Relaxed structures: BaPbSn2O6

A uniaxial stress strained BaPbSn2O6 along [100]. Positive strain is tensile. The atoms and the rest of the lattice relaxed, so that the only stress is the imposed one.

BaPbSn2O6 (P4/mmm), unstable to distortion according to a learned potential, relaxed in PBEsol (VASP):
{"group": "P4/mmm", "cell": {"a": 4.107, "c": 8.204}, "sites": [["Ba", "1c", 0.5, 0.5, 0], ["O", "1a", 0, 0, 0], ["O", "1b", 0, 0, 0.5], ["O", "4i", 0, 0.5, 0.2529], ["Pb", "1d", 0.5, 0.5, 0.5], ["Sn", "2g", 0, 0, 0.2526]]}

BaPbSn2O6 (P4/mmm), -1% uniaxial strain along [100], relaxed in PBEsol (VASP):
{"group": "Pmmm", "cell": {"a": 4.066, "b": 4.118, "c": 8.223}, "sites": [["Ba", "1f", 0.5, 0.5, 0], ["O", "1a", 0, 0, 0], ["O", "1c", 0, 0, 0.5], ["O", "2r", 0, 0.5, 0.2536], ["O", "2s", 0.5, 0, 0.2521], ["Pb", "1h", 0.5, 0.5, 0.5], ["Sn", "2q", 0, 0, 0.2527]]}

BaPbSn2O6 (P4/mmm), -0.5% uniaxial strain along [100], relaxed in PBEsol (VASP):
{"group": "Pmmm", "cell": {"a": 4.086, "b": 4.112, "c": 8.214}, "sites": [["Ba", "1f", 0.5, 0.5, 0], ["O", "1a", 0, 0, 0], ["O", "1c", 0, 0, 0.5], ["O", "2r", 0, 0.5, 0.2533], ["O", "2s", 0.5, 0, 0.2525], ["Pb", "1h", 0.5, 0.5, 0.5], ["Sn", "2q", 0, 0, 0.2526]]}

BaPbSn2O6 (P4/mmm), +0.5% uniaxial strain along [100], relaxed in PBEsol (VASP):
{"group": "Pmmm", "cell": {"a": 4.101, "b": 4.127, "c": 8.194}, "sites": [["Ba", "1f", 0.5, 0.5, 0], ["O", "1a", 0, 0, 0], ["O", "1c", 0, 0, 0.5], ["O", "2r", 0, 0.5, 0.2533], ["O", "2s", 0.5, 0, 0.2525], ["Pb", "1h", 0.5, 0.5, 0.5], ["Sn", "2q", 0, 0, 0.2526]]}

BaPbSn2O6 (P4/mmm), +1% uniaxial strain along [100], relaxed in PBEsol (VASP):
{"group": "Pmmm", "cell": {"a": 4.096, "b": 4.148, "c": 8.185}, "sites": [["Ba", "1f", 0.5, 0.5, 0], ["O", "1a", 0, 0, 0], ["O", "1c", 0, 0, 0.5], ["O", "2r", 0, 0.5, 0.2536], ["O", "2s", 0.5, 0, 0.2522], ["Pb", "1h", 0.5, 0.5, 0.5], ["Sn", "2q", 0, 0, 0.2526]]}

BaPbSn2O6 (P4/mmm), +1% uniaxial strain along [100], other dimensions held, relaxed in PBEsol (VASP):
{"group": "Pmmm", "cell": {"a": 4.107, "b": 4.148, "c": 8.204}, "sites": [["Ba", "1f", 0.5, 0.5, 0], ["O", "1a", 0, 0, 0], ["O", "1c", 0, 0, 0.5], ["O", "2r", 0, 0.5, 0.2535], ["O", "2s", 0.5, 0, 0.2523], ["Pb", "1h", 0.5, 0.5, 0.5], ["Sn", "2q", 0, 0, 0.2527]]}
